Relaxed structures: MgSiN2

Films of MgSiN2 with (11-20) faces were cut to different thicknesses. Each has the bulk's composition, and bare surfaces. Indices refer to the conventional cell of the ordered crystal (R3m). The in-plane lattice was held at the bulk's, and all atoms relaxed.

The (11-20) surface of MgSiN2 (R3m), 4.6 Å film, relaxed in PBE (VASP):
12
Lattice="5.6189 -0.0017 0 -1.7069 5.0877 0 0 0 16.0983" pbc="T T F"
N 3.253 1.84 6.277
Mg 1.277 4.966 6.477
Si 4.632 2.59 6.733
N -0.655 4.257 6.658
N 0.084 1.724 8.049
Mg 2.136 2.388 8.049
N 2.409 4.375 8.049
Si -1.603 4.914 8.049
Si 4.632 2.59 9.365
N -0.655 4.257 9.44
Mg 1.277 4.966 9.622
N 3.253 1.84 9.821

The (11-20) surface of MgSiN2 (R3m), 6.2 Å film, relaxed in PBE (VASP):
16
Lattice="5.6189 -0.0017 0 -1.7069 5.0877 0 0 0 17.6474" pbc="T T F"
N 3.266 1.876 6.23
Mg 1.259 5.017 6.468
Si 4.637 2.553 6.811
N -0.613 4.225 6.799
N 0.089 1.722 8.004
Mg 2.139 2.406 7.953
N 2.37 4.399 8.018
Si 3.958 4.937 7.992
N 3.224 1.855 9.629
N -0.764 4.266 9.644
Si 4.811 2.393 9.655
Mg 1.285 4.949 9.694
Si 5.49 0.009 10.836
N 0.24 1.681 10.849
Mg 2.113 2.473 11.179
N 2.413 4.42 11.417

The (11-20) surface of MgSiN2 (R3m), 7.7 Å film, relaxed in PBE (VASP):
20
Lattice="5.6189 -0.0017 0 -1.7069 5.0877 0 0 0 19.1965" pbc="T T F"
N 3.298 1.879 6.203
Mg 1.276 5.021 6.414
Si 4.637 2.583 6.819
N -0.594 4.244 6.804
Mg 2.131 2.41 7.919
N 2.379 4.391 7.937
Si 3.966 4.915 8.043
N 0.071 1.735 8.093
N 3.177 1.853 9.598
Si 4.758 2.401 9.598
N -0.816 4.309 9.598
Mg 1.32 4.922 9.598
N 0.071 1.735 11.103
Si 3.966 4.915 11.153
Mg 2.131 2.41 11.278
N 2.379 4.391 11.259
Si 4.637 2.583 12.377
N -0.594 4.244 12.392
Mg 1.276 5.021 12.782
N 3.298 1.879 12.994

The (11-20) surface of MgSiN2 (R3m), 9.3 Å film, relaxed in PBE (VASP):
24
Lattice="5.6189 -0.0017 0 -1.7069 5.0877 0 0 0 20.7457" pbc="T T F"
N 3.323 1.898 6.178
Mg 1.295 5.042 6.408
Si 4.649 2.581 6.848
N -0.56 4.244 6.865
Mg 2.123 2.424 7.872
N 2.393 4.398 7.926
N 0.082 1.732 8.103
Si -1.647 4.928 8.061
N 3.163 1.853 9.519
Si 4.742 2.379 9.632
Mg 1.294 4.934 9.557
N -0.818 4.292 9.671
N 0.036 1.748 11.075
Si 3.889 4.922 11.114
Mg 2.147 2.39 11.189
N 2.31 4.397 11.227
N -0.772 4.276 12.643
Si -0.794 2.384 12.685
N 3.246 1.854 12.82
Mg 1.27 4.968 12.873
Si 5.502 0.037 13.898
N 0.293 1.7 13.881
Mg 2.148 2.499 14.338
N 2.47 4.442 14.568
